Orthorhombic V9FeO15F5 from first principles

The starting structure is that of V2O3F (Amm2), with the V on one of its sites replaced by Fe.

Method
VASP relaxed the atoms and the lattice in PBE+U, with PBE PAW potentials (O, F, V_pv, Fe_pv), a 520 eV cutoff, Gaussian smearing of 0.05 eV, U = 3.25 eV on V d, U = 5.3 eV on Fe d and 2×5×5 k-points along the computed cell's own vectors. r2SCAN was run once at that geometry, with no U, from the same starting spins. The spins are collinear and spin–orbit coupling is left out, so no moment has an orbital part. An atom's moment is the part within a sphere round it, so the atoms' moments needn't add up to the cell's. In a test, such moments on V to Ni lay typically 0.2 to 0.4 μB from measured ordered moments. In a test, a search of spin orders like the one below ended with antiparallel spins for three in four known antiferromagnets, and with parallel ones for seven in eight ferromagnets.

Computing times, on virtual CPUs of a shared Intel Xeon server
Method | k-points | Work | Runs | Total CPU time
PBE+U (VASP) | 2×5×5 | 1 cell of 30 atoms, relaxed | 5 | 11 h
r2SCAN (VASP) | 2×5×5 | 1 cell of 30 atoms, fixed geometry | 1 | 4.1 h
A total includes any relaxation, mostly from another method's geometry, and further runs for band edges, spin states, other properties or references, whose cells and meshes can differ.

The PBE+U formation energy is against the pure elements, each relaxed by the same method but with no U on V or Fe. It includes the fitted corrections of Wang et al. (2021) that the Materials Project uses: −0.687 eV for each O, −0.462 eV for each F, −1.700 eV for each V and −2.256 eV for each Fe. In a test on known compounds, such values lay typically 0.05 eV per atom from measured enthalpies, and over 0.18 in one case of ten. It doesn't show whether the crystal is stable against other compounds.

Structure
The crystal is orthorhombic, Amm2 (No. 38), with a = 15.363 Å, b = 6.349 Å, c = 6.794 Å. These and the sites are of the conventional cell, and the computed one has 30 atoms.

Element | Site | Position | Spin moment in PBE+U (μB) | Spin moment in r2SCAN (μB)
O | 4c | 0.3047, 0, 0.8013 | −0.08 | −0.08
O | 4c | 0.1001, 0, 0.8067 | −0.07 | −0.09
O | 8f | 0.4003, 0.2051, 0.4924 | 0.01 | 0.02
O | 8f | 0.2056, 0.3050, 0.0064 | −0.08 | −0.10
O | 4d | 0, 0.2908, 0.0054 | −0.08 | −0.11
O | 2b | 1/2, 0, 0.1776 | 0.07 | 0.12
F | 2b | 1/2, 0, 0.7983 | 0.02 | 0.03
F | 4c | 0.3052, 0, 0.1944 | 0.00 | 0.01
F | 4c | 0.1011, 0, 0.2008 | 0.00 | 0.01
V | 4c | 0.1993, 0, 0.9831 | 1.87 | 1.77
V | 4c | 0.4014, 0, 0.9987 | 1.18 | 1.28
V | 2a | 0, 0, 0.9786 | 1.25 | 1.40
V | 4c | 0.1007, 0, 0.5170 | 1.88 | 1.77
V | 4c | 0.2989, 0, 0.5366 | 1.25 | 1.31
Fe | 2b | 1/2, 0, 0.4628 | 4.31 | 4.09

Results
Net spin moment of the 30-atom cell: PBE+U gives 18.00 μB, r2SCAN gives 17.97 μB
Formation energy: PBE+U gives −2.570 eV/atom
Volume: PBE+U gives 11.04 Å³ per atom

In PBE+U the state given has parallel spins, and a gap at the computed k-points. Its spins started with sizes of 3 μB on V and 5 μB on Fe. The crystal was first relaxed from a start with parallel spins, and two other patterns of signs were then tried at that geometry. The first state is the one given. The nearest other had antiparallel spins that don't cancel, with a net moment of 2.00 μB for this cell, and lay 25 meV per atom of Fe or V above it. An order that wasn't tried may lie lower. The relaxation kept the symmetry of the atoms and their starting spins. Any distortions of under 0.02 Å were then averaged out.